Computed properties of Pd2PtF9 (P321)

Pd2PtF9 was built from PdF3 (P321) by replacing 33.3% of the Pd by Pt in an ordered pattern.

We optimised the atoms and lattice with plane-wave PBEsol in Quantum ESPRESSO, keeping the symmetry. We then ran r2SCAN (GPAW) on the result. For comparison we relaxed it with the machine-learned potential PET-MAD-S 1.6.

Computing times, on virtual CPUs of a shared Intel Xeon server
Method | k-points | One run
PBEsol (Quantum ESPRESSO) | 6×6×4 | 2.8 min on 2 CPUs
r2SCAN (GPAW) | 6×6×4 | not given
r2SCAN-L (VASP) | 6×6×4 | not given
PET-MAD-S 1.6 | n/a | under 1 s on 1 CPU
PBEsol+DMFT (w2dynamics) | 8×8×6 | not given
One run is the wall time to compute the 12-atom cell from scratch, at fixed geometry with those k-points, plus any analysis of its bands, orbitals and charges, which differs between methods. DMFT's k-points and times are for primitive cells, which can have fewer atoms, and one run covers its bands and all the iterations of its loop.

A machine-learned potential finds that this structure, once disturbed, distorts and gains at least 48 meV per atom. The relaxed crystal lies within 0.1 Å of the higher symmetry P-3m1. In a test of crystals so near a higher symmetry, about one in twenty had stopped over 1 meV per atom short of its minimum. The density of states is a broadened average over interpolated bands, and can be 20% or more from the value at the Fermi level itself.

Formation energy (eV/atom): PBEsol gives −1.166, PET-MAD-S 1.6 gives −1.374
Volume per atom (Å³): PBEsol gives 16.27, PET-MAD-S 1.6 gives 16.45
Density of states within 0.4 eV of E_F (states/eV per atom): PBEsol gives 0.73, r2SCAN gives 0.32

It has no band gap in PBEsol, and the states at the Fermi level are mainly Pd d and F p. Local-orbital vdW-DF-cx in the program SIESTA has no result, as its relaxation didn't settle in 14 steps. The hybrid HSE06 in the program VASP has no result, as it failed a test of convergence. Dynamical mean-field theory (PBEsol+DMFT in w2dynamics; U = 5.2 eV and J = 0.7 eV on Pd d; a static U of 12 eV on F p) describes the paramagnet at 600 K. Such results depend on U and J, and some true Mott insulators stay metals. The paramagnet is a metal whose quasiparticles are damped, so its mass enhancement is rough. It has a mass enhancement of 3.7 and unscreened d moments of up to 0.9 μB.

At 0 K, PET-MAD-S 1.6 finds it unstable, with imaginary vibration at the zone centre (down to 102i cm⁻¹).

data_Pd2PtF9
_symmetry_space_group_name_H-M 'P321'
_symmetry_Int_Tables_number 150
_cell_length_a 5.655
_cell_length_b 5.655
_cell_length_c 7.051
_cell_angle_alpha 90
_cell_angle_beta 90
_cell_angle_gamma 120
loop_
_atom_site_label
_atom_site_fract_x
_atom_site_fract_y
_atom_site_fract_z
F1 0 0.5079 0.5
F2 0.1659 0.3388 0.1484
Pt1 0 0 0
Pd1 0.3333 0.6667 0.3369